Relaxed structures: SrLa3Au4

One point defect at a time was put into SrLa3Au4: La vacancy (site 3 of 3); Sr-on-La antisite (site 3 of 3). The perfect cell has 32 atoms. Its lattice was held, and the atoms relaxed.

SrLa3Au4 (P4/mmm), relaxed in r2SCAN+SOC:
{"group": "P4/mmm", "cell": {"a": 5.337, "c": 7.524}, "sites": [["Au", "4i", 0, 0.5, 0.2611], ["La", "1b", 0, 0, 0.5], ["La", "1c", 0.5, 0.5, 0], ["La", "1d", 0.5, 0.5, 0.5], ["Sr", "1a", 0, 0, 0]]}

A neutral La vacancy (site 3 of 3) in SrLa3Au4 (P4/mmm), 32-atom cell, relaxed in r2SCAN:
{"group": "I4/mmm", "cell": {"a": 10.702, "c": 15.067}, "sites": [["Au", "16n", 0, 0.2435, 0.3847], ["Au", "16n", 0, 0.2668, 0.1282], ["La", "2b", 0, 0, 0.5], ["La", "4c", 0, 0.5, 0], ["La", "4d", 0, 0.5, 0.25], ["La", "4e", 0, 0, 0.2309], ["La", "8h", 0.2349, 0.2349, 0], ["Sr", "8f", 0.25, 0.25, 0.25]]}

A neutral La vacancy (site 3 of 3) in SrLa3Au4 (P4/mmm), 32-atom cell, relaxed in PBEsol:
{"group": "I4/mmm", "cell": {"a": 10.56, "c": 14.868}, "sites": [["Au", "16n", 0, 0.2433, 0.3853], ["Au", "16n", 0, 0.2663, 0.1279], ["La", "2b", 0, 0, 0.5], ["La", "4c", 0, 0.5, 0], ["La", "4d", 0, 0.5, 0.25], ["La", "4e", 0, 0, 0.2315], ["La", "8h", 0.235, 0.235, 0], ["Sr", "8f", 0.25, 0.25, 0.25]]}

A neutral La vacancy (site 3 of 3) in SrLa3Au4 (P4/mmm), 32-atom cell, relaxed in r2SCAN+SOC:
{"group": "I4/mmm", "cell": {"a": 10.674, "c": 15.048}, "sites": [["Au", "16n", 0, 0.2438, 0.385], ["Au", "16n", 0, 0.267, 0.1284], ["La", "2b", 0, 0, 0.5], ["La", "4c", 0, 0.5, 0], ["La", "4d", 0, 0.5, 0.25], ["La", "4e", 0, 0, 0.2308], ["La", "8h", 0.2343, 0.2343, 0], ["Sr", "8f", 0.25, 0.25, 0.25]]}

A neutral Sr-on-La antisite (site 3 of 3) in SrLa3Au4 (P4/mmm), 32-atom cell, relaxed in r2SCAN:
{"group": "I4/mmm", "cell": {"a": 10.702, "c": 15.067}, "sites": [["Au", "16n", 0, 0.2466, 0.3818], ["Au", "16n", 0, 0.2576, 0.1231], ["La", "2b", 0, 0, 0.5], ["La", "4c", 0, 0.5, 0], ["La", "4d", 0, 0.5, 0.25], ["La", "4e", 0, 0, 0.2473], ["La", "8h", 0.2475, 0.2475, 0], ["Sr", "2a", 0, 0, 0], ["Sr", "8f", 0.25, 0.25, 0.25]]}

A neutral Sr-on-La antisite (site 3 of 3) in SrLa3Au4 (P4/mmm), 32-atom cell, relaxed in PBEsol:
{"group": "I4/mmm", "cell": {"a": 10.56, "c": 14.868}, "sites": [["Au", "16n", 0, 0.2465, 0.382], ["Au", "16n", 0, 0.2577, 0.123], ["La", "2b", 0, 0, 0.5], ["La", "4c", 0, 0.5, 0], ["La", "4d", 0, 0.5, 0.25], ["La", "4e", 0, 0, 0.247], ["La", "8h", 0.2473, 0.2473, 0], ["Sr", "2a", 0, 0, 0], ["Sr", "8f", 0.25, 0.25, 0.25]]}

A neutral Sr-on-La antisite (site 3 of 3) in SrLa3Au4 (P4/mmm), 32-atom cell, relaxed in r2SCAN+SOC:
{"group": "I4/mmm", "cell": {"a": 10.674, "c": 15.048}, "sites": [["Au", "16n", 0, 0.2468, 0.3819], ["Au", "16n", 0, 0.2577, 0.1231], ["La", "2b", 0, 0, 0.5], ["La", "4c", 0, 0.5, 0], ["La", "4d", 0, 0.5, 0.25], ["La", "4e", 0, 0, 0.2474], ["La", "8h", 0.2473, 0.2473, 0], ["Sr", "2a", 0, 0, 0], ["Sr", "8f", 0.25, 0.25, 0.25]]}
